Relaxed structures: AlN

In AlN, a fraction x of the N atoms was replaced by P. Every composition used one cell of 12 atoms with 6 of these sites, and the atoms and the lattice relaxed.

Al6PN5 (P31m), relaxed in PBE (ABINIT):
{"group": "P31m", "cell": {"a": 5.638, "c": 5.205}, "sites": [["Al", "1a", 0, 0, 0.5769], ["Al", "2b", "1/3", "2/3", 0.489], ["Al", "3c", 0, 0.3848, 0.9845], ["N", "2b", "1/3", "2/3", 0.1182], ["N", "3c", 0, 0.3524, 0.6183], ["P", "1a", 0, 0, 0.1204]]}

Al3P2N (Cmc21), relaxed in PBE (ABINIT):
{"group": "Cmc2_1", "cell": {"a": 10.94, "b": 6.246, "c": 5.848}, "sites": [["Al", "4a", 0, 0.1218, 0.952], ["Al", "8b", 0.1435, 0.3062, 0.5245], ["N", "4a", 0, 0.1485, 0.6181], ["P", "8b", 0.1596, 0.3259, 0.1204]]}
